Relaxed structures: Hf2TiGeSi4

A uniaxial stress strained Hf2TiGeSi4 along [010]. Positive strain is tensile. Indices refer to the conventional cell of the ordered crystal (Pm). The atoms and the rest of the lattice relaxed, so that the only stress is the imposed one.

Hf2TiGeSi4 (Pm), relaxed in PBE (VASP):
{"group": "Pm", "cell": {"a": 5.294, "b": 3.596, "c": 7.093, "beta": 90.03}, "sites": [["Ge", "1a", 0.9381, 0, 0.8561], ["Hf", "1a", 0.6053, 0, 0.3174], ["Hf", "1b", 0.3525, 0.5, 0.6756], ["Si", "1a", 0.1177, 0, 0.4333], ["Si", "1a", 0.3706, 0, 0.9705], ["Si", "1b", 0.6504, 0.5, 0.0276], ["Si", "1b", 0.8527, 0.5, 0.5515], ["Ti", "1b", 0.1126, 0.5, 0.1679]]}

Hf2TiGeSi4 (Pm), -1.2% uniaxial strain along [010], relaxed in PBE (VASP):
{"group": "Pm", "cell": {"a": 5.305, "b": 3.552, "c": 7.134, "beta": 90.32}, "sites": [["Ge", "1a", 0.9393, 0, 0.8552], ["Hf", "1a", 0.6034, 0, 0.318], ["Hf", "1b", 0.3533, 0.5, 0.6754], ["Si", "1a", 0.1164, 0, 0.4328], ["Si", "1a", 0.3706, 0, 0.9708], ["Si", "1b", 0.6524, 0.5, 0.0278], ["Si", "1b", 0.8527, 0.5, 0.5532], ["Ti", "1b", 0.1118, 0.5, 0.1669]]}

Hf2TiGeSi4 (Pm), +1.2% uniaxial strain along [010], relaxed in PBE (VASP):
{"group": "Pm", "cell": {"a": 5.284, "b": 3.638, "c": 7.055, "beta": 90.25}, "sites": [["Ge", "1a", 0.9371, 0, 0.1424], ["Hf", "1a", 0.6071, 0, 0.6832], ["Hf", "1b", 0.3517, 0.5, 0.3243], ["Si", "1a", 0.1187, 0, 0.5663], ["Si", "1a", 0.3708, 0, 0.03], ["Si", "1b", 0.6485, 0.5, 0.9725], ["Si", "1b", 0.8526, 0.5, 0.4499], ["Ti", "1b", 0.1135, 0.5, 0.8314]]}

Hf2TiGeSi4 (Pm), +2.4% uniaxial strain along [010], relaxed in PBE (VASP):
{"group": "Pm", "cell": {"a": 5.274, "b": 3.681, "c": 7.017, "beta": 90.56}, "sites": [["Ge", "1a", 0.9361, 0, 0.1401], ["Hf", "1a", 0.6091, 0, 0.6841], ["Hf", "1b", 0.3507, 0.5, 0.3241], ["Si", "1a", 0.1198, 0, 0.566], ["Si", "1a", 0.3712, 0, 0.0307], ["Si", "1b", 0.6466, 0.5, 0.9727], ["Si", "1b", 0.8522, 0.5, 0.4512], ["Ti", "1b", 0.1144, 0.5, 0.831]]}

Hf2TiGeSi4 (Pm), +2.4% uniaxial strain along [010], other dimensions held, relaxed in PBE (VASP):
{"group": "Pm", "cell": {"a": 5.294, "b": 3.681, "c": 7.093, "beta": 90.04}, "sites": [["Ge", "1a", 0.9337, 0, 0.8578], ["Hf", "1a", 0.6077, 0, 0.316], ["Hf", "1b", 0.3532, 0.5, 0.676], ["Si", "1a", 0.1204, 0, 0.4338], ["Si", "1a", 0.3694, 0, 0.9697], ["Si", "1b", 0.6466, 0.5, 0.0291], ["Si", "1b", 0.8544, 0.5, 0.548], ["Ti", "1b", 0.1145, 0.5, 0.1697]]}
